Relaxed structures: Co4Ni

Biaxial strain was applied to Co4Ni in the (100) plane. Positive strain is tensile. Indices refer to the conventional cell of the ordered crystal (Immm). On the cubic axes of the simpler crystal in which Co and Ni aren't told apart, (100) is of the type {110}. The atoms and the rest of the lattice relaxed, so that the only stress is the imposed one.

Co4Ni (Immm), spin-polarized, relaxed in r2SCAN (VASP):
{"group": "Immm", "cell": {"a": 2.463, "b": 3.507, "c": 12.374}, "sites": [["Co", "4i", 0, 0, 0.1997], ["Co", "4i", 0, 0, 0.3989], ["Ni", "2a", 0, 0, 0]]}

Co4Ni (Immm), spin-polarized, relaxed in BEEF-vdW (VASP):
{"group": "Immm", "cell": {"a": 2.487, "b": 3.558, "c": 12.444}, "sites": [["Co", "4i", 0, 0, 0.1999], ["Co", "4i", 0, 0, 0.3985], ["Ni", "2a", 0, 0, 0]]}

Co4Ni (Immm), -1.6% biaxial strain in the (100) plane, spin-polarized, relaxed in r2SCAN (VASP):
{"group": "Immm", "cell": {"a": 2.492, "b": 3.454, "c": 12.182}, "sites": [["Co", "4i", 0, 0, 0.1997], ["Co", "4i", 0, 0, 0.3987], ["Ni", "2a", 0, 0, 0]]}

Co4Ni (Immm), -1.6% biaxial strain in the (100) plane, spin-polarized, relaxed in PBEsol (VASP):
{"group": "Immm", "cell": {"a": 2.465, "b": 3.43, "c": 12.006}, "sites": [["Co", "4i", 0, 0, 0.1998], ["Co", "4i", 0, 0, 0.3986], ["Ni", "2a", 0, 0, 0]]}

Co4Ni (Immm), -1.6% biaxial strain in the (100) plane, spin-polarized, relaxed in BEEF-vdW (VASP):
{"group": "Immm", "cell": {"a": 2.517, "b": 3.501, "c": 12.245}, "sites": [["Co", "4i", 0, 0, 0.1999], ["Co", "4i", 0, 0, 0.3985], ["Ni", "2a", 0, 0, 0]]}

Co4Ni (Immm), -0.8% biaxial strain in the (100) plane, spin-polarized, relaxed in r2SCAN (VASP):
{"group": "Immm", "cell": {"a": 2.477, "b": 3.482, "c": 12.281}, "sites": [["Co", "4i", 0, 0, 0.1997], ["Co", "4i", 0, 0, 0.3987], ["Ni", "2a", 0, 0, 0]]}

Co4Ni (Immm), -0.8% biaxial strain in the (100) plane, spin-polarized, relaxed in PBEsol (VASP):
{"group": "Immm", "cell": {"a": 2.45, "b": 3.457, "c": 12.104}, "sites": [["Co", "4i", 0, 0, 0.1998], ["Co", "4i", 0, 0, 0.3986], ["Ni", "2a", 0, 0, 0]]}

Co4Ni (Immm), -0.8% biaxial strain in the (100) plane, spin-polarized, relaxed in BEEF-vdW (VASP):
{"group": "Immm", "cell": {"a": 2.501, "b": 3.53, "c": 12.344}, "sites": [["Co", "4i", 0, 0, 0.1999], ["Co", "4i", 0, 0, 0.3985], ["Ni", "2a", 0, 0, 0]]}

Co4Ni (Immm), +0.8% biaxial strain in the (100) plane, spin-polarized, relaxed in r2SCAN (VASP):
{"group": "Immm", "cell": {"a": 2.452, "b": 3.538, "c": 12.48}, "sites": [["Co", "4i", 0, 0, 0.1997], ["Co", "4i", 0, 0, 0.3988], ["Ni", "2a", 0, 0, 0]]}

Co4Ni (Immm), +0.8% biaxial strain in the (100) plane, spin-polarized, relaxed in PBEsol (VASP):
{"group": "Immm", "cell": {"a": 2.423, "b": 3.513, "c": 12.299}, "sites": [["Co", "4i", 0, 0, 0.1997], ["Co", "4i", 0, 0, 0.3985], ["Ni", "2a", 0, 0, 0]]}

Co4Ni (Immm), +0.8% biaxial strain in the (100) plane, spin-polarized, relaxed in BEEF-vdW (VASP):
{"group": "Immm", "cell": {"a": 2.474, "b": 3.587, "c": 12.544}, "sites": [["Co", "4i", 0, 0, 0.1998], ["Co", "4i", 0, 0, 0.3985], ["Ni", "2a", 0, 0, 0]]}

Co4Ni (Immm), +1.6% biaxial strain in the (100) plane, spin-polarized, relaxed in r2SCAN (VASP):
{"group": "Immm", "cell": {"a": 2.442, "b": 3.566, "c": 12.579}, "sites": [["Co", "4i", 0, 0, 0.1998], ["Co", "4i", 0, 0, 0.3989], ["Ni", "2a", 0, 0, 0]]}

Co4Ni (Immm), +1.6% biaxial strain in the (100) plane, spin-polarized, relaxed in PBEsol (VASP):
{"group": "Immm", "cell": {"a": 2.411, "b": 3.541, "c": 12.397}, "sites": [["Co", "4i", 0, 0, 0.1997], ["Co", "4i", 0, 0, 0.3985], ["Ni", "2a", 0, 0, 0]]}

Co4Ni (Immm), +1.6% biaxial strain in the (100) plane, spin-polarized, relaxed in BEEF-vdW (VASP):
{"group": "Immm", "cell": {"a": 2.461, "b": 3.615, "c": 12.643}, "sites": [["Co", "4i", 0, 0, 0.1998], ["Co", "4i", 0, 0, 0.3985], ["Ni", "2a", 0, 0, 0]]}

Co4Ni (Immm), +1.6% biaxial strain in the (100) plane, other dimensions held, spin-polarized, relaxed in r2SCAN (VASP):
{"group": "Immm", "cell": {"a": 2.464, "b": 3.566, "c": 12.579}, "sites": [["Co", "4i", 0, 0, 0.1998], ["Co", "4i", 0, 0, 0.3988], ["Ni", "2a", 0, 0, 0]]}

Co4Ni (Immm), +1.6% biaxial strain in the (100) plane, other dimensions held, spin-polarized, relaxed in PBEsol (VASP):
{"group": "Immm", "cell": {"a": 2.436, "b": 3.541, "c": 12.397}, "sites": [["Co", "4i", 0, 0, 0.1997], ["Co", "4i", 0, 0, 0.3984], ["Ni", "2a", 0, 0, 0]]}

Co4Ni (Immm), +1.6% biaxial strain in the (100) plane, other dimensions held, spin-polarized, relaxed in BEEF-vdW (VASP):
{"group": "Immm", "cell": {"a": 2.487, "b": 3.615, "c": 12.643}, "sites": [["Co", "4i", 0, 0, 0.1999], ["Co", "4i", 0, 0, 0.3983], ["Ni", "2a", 0, 0, 0]]}
